Relaxed structures: MgZn4O5

Hydrostatic pressure was applied to MgZn4O5. The atoms and the lattice relaxed at each pressure.

MgZn4O5 (I-4m2), at 2.5 GPa, relaxed in r2SCAN (VASP):
{"group": "I-4m2", "cell": {"a": 3.213, "c": 22.579}, "sites": [["Mg", "2a", 0, 0, 0], ["O", "2c", 0, 0.5, 0.25], ["O", "4f", 0, 0.5, 0.0488], ["O", "4f", 0, 0.5, 0.6496], ["Zn", "4e", 0, 0, 0.1998], ["Zn", "4e", 0, 0, 0.4007]]}

MgZn4O5 (I-4m2), at 2.5 GPa, relaxed in PBEsol (VASP):
{"group": "I-4m2", "cell": {"a": 3.218, "c": 22.491}, "sites": [["Mg", "2a", 0, 0, 0], ["O", "2c", 0, 0.5, 0.25], ["O", "4f", 0, 0.5, 0.0493], ["O", "4f", 0, 0.5, 0.6499], ["Zn", "4e", 0, 0, 0.1999], ["Zn", "4e", 0, 0, 0.4003]]}

MgZn4O5 (I-4m2), at 5 GPa, relaxed in r2SCAN (VASP):
{"group": "I-4m2", "cell": {"a": 3.2, "c": 22.418}, "sites": [["Mg", "2a", 0, 0, 0], ["O", "2c", 0, 0.5, 0.25], ["O", "4f", 0, 0.5, 0.0488], ["O", "4f", 0, 0.5, 0.6495], ["Zn", "4e", 0, 0, 0.1997], ["Zn", "4e", 0, 0, 0.4008]]}

MgZn4O5 (I-4m2), at 5 GPa, relaxed in PBEsol (VASP):
{"group": "I-4m2", "cell": {"a": 3.202, "c": 22.348}, "sites": [["Mg", "2a", 0, 0, 0], ["O", "2c", 0, 0.5, 0.25], ["O", "4f", 0, 0.5, 0.0492], ["O", "4f", 0, 0.5, 0.6498], ["Zn", "4e", 0, 0, 0.1999], ["Zn", "4e", 0, 0, 0.4004]]}

MgZn4O5 (I-4m2), at 7.5 GPa, relaxed in r2SCAN (VASP):
{"group": "I-4m2", "cell": {"a": 3.188, "c": 22.263}, "sites": [["Mg", "2a", 0, 0, 0], ["O", "2c", 0, 0.5, 0.25], ["O", "4f", 0, 0.5, 0.0487], ["O", "4f", 0, 0.5, 0.6495], ["Zn", "4e", 0, 0, 0.1997], ["Zn", "4e", 0, 0, 0.4008]]}

MgZn4O5 (I-4m2), at 7.5 GPa, relaxed in PBEsol (VASP):
{"group": "I-4m2", "cell": {"a": 3.188, "c": 22.208}, "sites": [["Mg", "2a", 0, 0, 0], ["O", "2c", 0, 0.5, 0.25], ["O", "4f", 0, 0.5, 0.0491], ["O", "4f", 0, 0.5, 0.6498], ["Zn", "4e", 0, 0, 0.1999], ["Zn", "4e", 0, 0, 0.4005]]}
